Relaxed structures: Co2FeSi

The amount of Sn in Co2FeSi was varied, by putting it in place of one Fe atom in cells of 32 and 16 atoms. In each cell the atoms and the lattice relaxed.

Co2FeSi (Fm-3m), spin-polarized, relaxed in optB88-vdW (SIESTA):
{"group": "Fm-3m", "cell": {"a": 5.633}, "sites": [["Co", "8c", 0.25, 0.25, 0.25], ["Fe", "4a", 0, 0, 0], ["Si", "4b", 0, 0, 0.5]]}

Sn substituting for Fe in Co2FeSi (Fm-3m), 12.5% Sn, spin-polarized, relaxed in PBEsol (our DFT code):
{"group": "Fm-3m", "cell": {"a": 11.192}, "sites": [["Co", "32f", 0.1251, 0.1251, 0.3749], ["Co", "32f", 0.1287, 0.1287, 0.1287], ["Fe", "4b", 0, 0, 0.5], ["Fe", "24d", 0, 0.25, 0.25], ["Si", "8c", 0.25, 0.25, 0.25], ["Si", "24e", 0, 0, 0.2558], ["Sn", "4a", 0, 0, 0]]}

Sn substituting for Fe in Co2FeSi (Fm-3m), 12.5% Sn, spin-polarized, relaxed in r2SCAN (VASP):
{"group": "Fm-3m", "cell": {"a": 11.286}, "sites": [["Co", "32f", 0.125, 0.125, 0.375], ["Co", "32f", 0.1285, 0.1285, 0.1285], ["Fe", "4b", 0, 0, 0.5], ["Fe", "24d", 0, 0.25, 0.25], ["Si", "8c", 0.25, 0.25, 0.25], ["Si", "24e", 0, 0, 0.2551], ["Sn", "4a", 0, 0, 0]]}

Sn substituting for Fe in Co2FeSi (Fm-3m), 12.5% Sn, spin-polarized, relaxed in HSE06 (our DFT code):
{"group": "Fm-3m", "cell": {"a": 11.313}, "sites": [["Co", "32f", 0.125, 0.125, 0.375], ["Co", "32f", 0.1282, 0.1282, 0.1282], ["Fe", "4b", 0, 0, 0.5], ["Fe", "24d", 0, 0.25, 0.25], ["Si", "8c", 0.25, 0.25, 0.25], ["Si", "24e", 0, 0, 0.2549], ["Sn", "4a", 0, 0, 0]]}

Sn substituting for Fe in Co2FeSi (Fm-3m), 25% Sn, spin-polarized, relaxed in PBEsol (our DFT code):
{"group": "Pm-3m", "cell": {"a": 5.639}, "sites": [["Co", "8g", 0.2579, 0.2579, 0.2579], ["Fe", "3c", 0, 0.5, 0.5], ["Si", "1b", 0.5, 0.5, 0.5], ["Si", "3d", 0, 0, 0.5], ["Sn", "1a", 0, 0, 0]]}

Sn substituting for Fe in Co2FeSi (Fm-3m), 25% Sn, spin-polarized, relaxed in LDA (VASP):
{"group": "Pm-3m", "cell": {"a": 5.575}, "sites": [["Co", "8g", 0.2587, 0.2587, 0.2587], ["Fe", "3c", 0, 0.5, 0.5], ["Si", "1b", 0.5, 0.5, 0.5], ["Si", "3d", 0, 0, 0.5], ["Sn", "1a", 0, 0, 0]]}

Sn substituting for Fe in Co2FeSi (Fm-3m), 25% Sn, spin-polarized, relaxed in r2SCAN (VASP):
{"group": "Pm-3m", "cell": {"a": 5.683}, "sites": [["Co", "8g", 0.2566, 0.2566, 0.2566], ["Fe", "3c", 0, 0.5, 0.5], ["Si", "1b", 0.5, 0.5, 0.5], ["Si", "3d", 0, 0, 0.5], ["Sn", "1a", 0, 0, 0]]}

Sn substituting for Fe in Co2FeSi (Fm-3m), 25% Sn, spin-polarized, relaxed in HSE06 (our DFT code):
{"group": "Pm-3m", "cell": {"a": 5.693}, "sites": [["Co", "8g", 0.256, 0.256, 0.256], ["Fe", "3c", 0, 0.5, 0.5], ["Si", "1b", 0.5, 0.5, 0.5], ["Si", "3d", 0, 0, 0.5], ["Sn", "1a", 0, 0, 0]]}

Sn substituting for Fe in Co2FeSi (Fm-3m), 25% Sn, spin-polarized, relaxed in optB88-vdW (SIESTA):
{"group": "Pm-3m", "cell": {"a": 5.728}, "sites": [["Co", "8g", 0.2581, 0.2581, 0.2581], ["Fe", "3c", 0, 0.5, 0.5], ["Si", "1b", 0.5, 0.5, 0.5], ["Si", "3d", 0, 0, 0.5], ["Sn", "1a", 0, 0, 0]]}
